Relaxed structures: RhTeCl

In RhTeCl, every Rh atom was replaced by Co, Ru or In. Each began in the structure of RhTeCl, and the atoms and the lattice relaxed within its symmetry.

RhTeCl (C2/m), relaxed in r2SCAN+rVV10 (VASP):
{"group": "C2/m", "cell": {"a": 13.026, "b": 3.667, "c": 6.661, "beta": 118.63}, "sites": [["Cl", "4i", 0.1313, 0, 0.4639], ["Rh", "4i", 0.2484, 0, 0.2529], ["Te", "4i", 0.1333, 0.5, 0.965]]}

CoTeCl (C2/m), relaxed in rev-vdW-DF2 (VASP):
{"group": "C2/m", "cell": {"a": 12.793, "b": 3.52, "c": 6.319, "beta": 117.34}, "sites": [["Cl", "4i", 0.1382, 0, 0.4731], ["Co", "4i", 0.2492, 0, 0.2605], ["Te", "4i", 0.1341, 0.5, 0.9678]]}

RuTeCl (C2/m), relaxed in rev-vdW-DF2 (VASP):
{"group": "C2/m", "cell": {"a": 12.152, "b": 3.784, "c": 6.501, "beta": 117.82}, "sites": [["Cl", "4i", 0.1154, 0, 0.4485], ["Ru", "4i", 0.2447, 0.5, 0.7233], ["Te", "4i", 0.1364, 0.5, 0.9917]]}

InTeCl (C2/m), relaxed in rev-vdW-DF2 (VASP):
{"group": "C2/m", "cell": {"a": 15.072, "b": 4.398, "c": 6.923, "beta": 114.87}, "sites": [["Cl", "4i", 0.0891, 0, 0.2843], ["In", "4i", 0.1574, 0, 0.0264], ["Te", "4i", 0.1302, 0.5, 0.7485]]}

InTeCl (C2/m), held on the lattice of RhTeCl, relaxed in r2SCAN+rVV10 (VASP):
{"group": "C2/m", "cell": {"a": 13.024, "b": 3.667, "c": 6.661, "beta": 118.63}, "sites": [["Cl", "4i", 0.1386, 0, 0.4737], ["In", "4i", 0.2278, 0, 0.2054], ["Te", "4i", 0.0836, 0.5, 0.8828]]}

InTeCl (C2/m), held on the lattice of RhTeCl, relaxed in rev-vdW-DF2 (VASP):
{"group": "C2/m", "cell": {"a": 12.827, "b": 3.692, "c": 6.702, "beta": 119.47}, "sites": [["Cl", "4i", 0.1373, 0, 0.4767], ["In", "4i", 0.2259, 0, 0.2026], ["Te", "4i", 0.0781, 0.5, 0.8749]]}
